Co6GeSi5 (Pmm2)

This crystal was built from Ni6GeSi5 (Pmm2; itself made from NiSi by substitution) by replacing Ni by Co.

Method
We optimised the atoms and lattice with plane-wave PBEsol in VASP, keeping the symmetry. For comparison we relaxed it with the machine-learned potential SevenNet-l3i5.

Computing times, on virtual CPUs of a shared server
Method | k-points | One run
PBEsol (VASP) | 10×11×2 | 4.2 min on 8 CPUs
SevenNet-l3i5 | n/a | 1.2 s on 1 CPU
One run is the wall time to compute the 12-atom cell from scratch, at fixed geometry with those k-points, plus any analysis of its bands, orbitals and charges, which differs between methods.

The density of states is a broadened average over interpolated bands, and can be 20% or more from the value at the Fermi level itself. The spins were started parallel, and another order may lie lower.

Properties
Property | PBEsol | SevenNet-l3i5
Formation energy (eV/atom) | −0.453 | −0.418
Spin moment per atom (μB) | 0.19 | n/a
Volume per atom (Å³) | 11.13 | 11.37
Bulk modulus (GPa) | n/a | 173
Density of states within 0.4 eV of E_F (states/eV per atom) | 0.69 | n/a

It has no band gap in PBEsol, and the states at the Fermi level are mainly Co d.

Stability
At 0 K, SevenNet-l3i5 finds it unstable, with imaginary vibration in a supercell of 48 atoms (down to 49i cm⁻¹).

Structure
The crystal is orthorhombic (Pmm2). Its primitive cell in POSCAR format:
Co6GeSi5
1.0
0 3.4044 0
2.7357 0 0
0 0 -14.3372
Si Co Ge
5 6 1
Direct
0 0 0.059
0.5 0.5 0.2814
0 0 0.3876
0.5 0.5 0.6114
0 0 0.7177
0 0 0.2243
0.5 0.5 0.1152
0 0 0.5539
0.5 0.5 0.4452
0 0 0.8843
0.5 0.5 0.7741
0.5 0.5 0.9459